Relaxed structures: Cr2Ti2NbN5

One point defect at a time was put into Cr2Ti2NbN5: N vacancy (next to 1 Cr, 4 Nb and 1 Ti); Ti vacancy (site 1 of 2); Cr vacancy (site 2 of 2). The perfect cell has 50 atoms. Its lattice was held, and the atoms relaxed.

Cr2Ti2NbN5 (I4mm), spin-polarized, not the ground state, relaxed in r2SCAN:
{"group": "I4mm", "cell": {"a": 3.013, "c": 21.171}, "sites": [["Cr", "2a", 0, 0, 0.3989], ["Cr", "2a", 0, 0, 0.9966], ["N", "2a", 0, 0, 0.0969], ["N", "2a", 0, 0, 0.3017], ["N", "2a", 0, 0, 0.4968], ["N", "2a", 0, 0, 0.7039], ["N", "2a", 0, 0, 0.901], ["Nb", "2a", 0, 0, 0.601], ["Ti", "2a", 0, 0, 0.2008], ["Ti", "2a", 0, 0, 0.8022]]}

Cr2Ti2NbN5 (I4mm), spin-polarized, not the ground state, relaxed in PBEsol:
{"group": "I4mm", "cell": {"a": 2.978, "c": 20.862}, "sites": [["Cr", "2a", 0, 0, 0.3974], ["Cr", "2a", 0, 0, 0.9999], ["N", "2a", 0, 0, 0.1009], ["N", "2a", 0, 0, 0.3017], ["N", "2a", 0, 0, 0.4927], ["N", "2a", 0, 0, 0.7015], ["N", "2a", 0, 0, 0.9038], ["Nb", "2a", 0, 0, 0.5926], ["Ti", "2a", 0, 0, 0.2044], ["Ti", "2a", 0, 0, 0.805]]}

A neutral N vacancy (next to 1 Cr, 4 Nb and 1 Ti) in Cr2Ti2NbN5 (I4mm), 50-atom cell, spin-polarized, not the ground state, relaxed in r2SCAN:
{"group": "I4", "cell": {"a": 6.737, "c": 21.171}, "sites": [["Cr", "2a", 0, 0, 0.1997], ["Cr", "2a", 0, 0, 0.8012], ["Cr", "8c", 0.0994, 0.2988, 0.6995], ["Cr", "8c", 0.1, 0.2998, 0.2977], ["N", "2a", 0, 0, 0.1016], ["N", "2a", 0, 0, 0.2971], ["N", "2a", 0, 0, 0.5035], ["N", "2a", 0, 0, 0.7001], ["N", "8c", 0.0934, 0.2998, 0.398], ["N", "8c", 0.0998, 0.3004, 0.6015], ["N", "8c", 0.1001, 0.2997, 0.2012], ["N", "8c", 0.1005, 0.2993, 0.7962], ["N", "8c", 0.1015, 0.302, 0.0029], ["Nb", "2a", 0, 0, 0.4026], ["Nb", "8c", 0.0901, 0.2819, 0.8978], ["Ti", "2a", 0, 0, 0.6008], ["Ti", "2a", 0, 0, 0.9994], ["Ti", "8c", 0.0983, 0.2994, 0.1026], ["Ti", "8c", 0.1015, 0.301, 0.5008]]}

A neutral N vacancy (next to 1 Cr, 4 Nb and 1 Ti) in Cr2Ti2NbN5 (I4mm), 50-atom cell, spin-polarized, not the ground state, relaxed in PBEsol:
{"group": "I4", "cell": {"a": 6.659, "c": 20.862}, "sites": [["Cr", "2a", 0, 0, 0.2007], ["Cr", "2a", 0, 0, 0.599], ["Cr", "8c", 0.0996, 0.299, 0.0983], ["Cr", "8c", 0.102, 0.3012, 0.6991], ["N", "2a", 0, 0, 0.1028], ["N", "2a", 0, 0, 0.5018], ["N", "2a", 0, 0, 0.6937], ["N", "2a", 0, 0, 0.9011], ["N", "8c", 0.0933, 0.3009, 0.7994], ["N", "8c", 0.0999, 0.2996, 0.0013], ["N", "8c", 0.1, 0.3006, 0.6033], ["N", "8c", 0.1001, 0.2995, 0.1943], ["N", "8c", 0.1005, 0.3005, 0.4023], ["Nb", "2a", 0, 0, 0.7937], ["Nb", "8c", 0.0927, 0.2847, 0.2958], ["Ti", "2a", 0, 0, 0.005], ["Ti", "2a", 0, 0, 0.4009], ["Ti", "8c", 0.0993, 0.2991, 0.5043], ["Ti", "8c", 0.1003, 0.301, 0.902]]}

A neutral Ti vacancy (site 1 of 2) in Cr2Ti2NbN5 (I4mm), 50-atom cell, spin-polarized, not the ground state, relaxed in r2SCAN:
{"group": "I4", "cell": {"a": 6.737, "c": 21.171}, "sites": [["Cr", "2a", 0, 0, 0.3968], ["Cr", "2a", 0, 0, 0.7973], ["Cr", "8c", 0.0966, 0.2923, 0.2966], ["Cr", "8c", 0.0996, 0.3012, 0.8958], ["N", "2a", 0, 0, 0.0987], ["N", "2a", 0, 0, 0.3055], ["N", "2a", 0, 0, 0.4988], ["N", "2a", 0, 0, 0.7013], ["N", "2a", 0, 0, 0.8937], ["N", "8c", 0.0982, 0.3016, 0.9981], ["N", "8c", 0.1, 0.301, 0.3972], ["N", "8c", 0.1001, 0.2996, 0.6041], ["N", "8c", 0.1023, 0.3143, 0.2015], ["N", "8c", 0.104, 0.2997, 0.8006], ["Nb", "2a", 0, 0, 0.9941], ["Nb", "8c", 0.1022, 0.2967, 0.5015], ["Ti", "2a", 0, 0, 0.6024], ["Ti", "8c", 0.0953, 0.2916, 0.1044], ["Ti", "8c", 0.1168, 0.3051, 0.7018]]}

A neutral Ti vacancy (site 1 of 2) in Cr2Ti2NbN5 (I4mm), 50-atom cell, spin-polarized, not the ground state, relaxed in PBEsol:
{"group": "I4", "cell": {"a": 6.659, "c": 20.862}, "sites": [["Cr", "2a", 0, 0, 0.601], ["Cr", "2a", 0, 0, 0.9965], ["Cr", "8c", 0.0957, 0.2901, 0.4955], ["Cr", "8c", 0.1005, 0.2995, 0.0989], ["N", "2a", 0, 0, 0.0911], ["N", "2a", 0, 0, 0.2979], ["N", "2a", 0, 0, 0.5062], ["N", "2a", 0, 0, 0.7031], ["N", "2a", 0, 0, 0.9016], ["N", "8c", 0.0988, 0.3013, 0.201], ["N", "8c", 0.0993, 0.3012, 0.5925], ["N", "8c", 0.0999, 0.3002, 0.8021], ["N", "8c", 0.1002, 0.3074, 0.4019], ["N", "8c", 0.1037, 0.2988, 0.0031], ["Nb", "2a", 0, 0, 0.1915], ["Nb", "8c", 0.1007, 0.2975, 0.6924], ["Ti", "2a", 0, 0, 0.8061], ["Ti", "8c", 0.0965, 0.2947, 0.3074], ["Ti", "8c", 0.1154, 0.3037, 0.9052]]}

A neutral Cr vacancy (site 2 of 2) in Cr2Ti2NbN5 (I4mm), 50-atom cell, spin-polarized, not the ground state, relaxed in r2SCAN:
{"group": "I4", "cell": {"a": 6.737, "c": 21.171}, "sites": [["Cr", "2a", 0, 0, 0.7952], ["Cr", "8c", 0.0975, 0.294, 0.2935], ["Cr", "8c", 0.107, 0.3034, 0.698], ["N", "2a", 0, 0, 0.0998], ["N", "2a", 0, 0, 0.3026], ["N", "2a", 0, 0, 0.5061], ["N", "2a", 0, 0, 0.7006], ["N", "2a", 0, 0, 0.8956], ["N", "8c", 0.0996, 0.3001, 0.0042], ["N", "8c", 0.1001, 0.3004, 0.3972], ["N", "8c", 0.1016, 0.2996, 0.602], ["N", "8c", 0.103, 0.3209, 0.2003], ["N", "8c", 0.1034, 0.2992, 0.7967], ["Nb", "2a", 0, 0, 0.4016], ["Nb", "8c", 0.1005, 0.3001, 0.8998], ["Ti", "2a", 0, 0, 0.6038], ["Ti", "2a", 0, 0, 0.9994], ["Ti", "8c", 0.0942, 0.2923, 0.1059], ["Ti", "8c", 0.0991, 0.2993, 0.5019]]}

A neutral Cr vacancy (site 2 of 2) in Cr2Ti2NbN5 (I4mm), 50-atom cell, spin-polarized, not the ground state, relaxed in PBEsol:
{"group": "I4", "cell": {"a": 6.659, "c": 20.862}, "sites": [["Cr", "2a", 0, 0, 0.1963], ["Cr", "8c", 0.0972, 0.2881, 0.693], ["Cr", "8c", 0.1124, 0.3068, 0.0992], ["N", "2a", 0, 0, 0.1026], ["N", "2a", 0, 0, 0.2967], ["N", "2a", 0, 0, 0.5003], ["N", "2a", 0, 0, 0.6996], ["N", "2a", 0, 0, 0.9069], ["N", "8c", 0.0992, 0.2995, 0.4028], ["N", "8c", 0.0993, 0.301, 0.7977], ["N", "8c", 0.1003, 0.3003, 0.0027], ["N", "8c", 0.1026, 0.3197, 0.6023], ["N", "8c", 0.1028, 0.2987, 0.1951], ["Nb", "2a", 0, 0, 0.8019], ["Nb", "8c", 0.1015, 0.2991, 0.2959], ["Ti", "2a", 0, 0, 0.0063], ["Ti", "2a", 0, 0, 0.4], ["Ti", "8c", 0.098, 0.295, 0.5065], ["Ti", "8c", 0.0984, 0.2978, 0.9027]]}
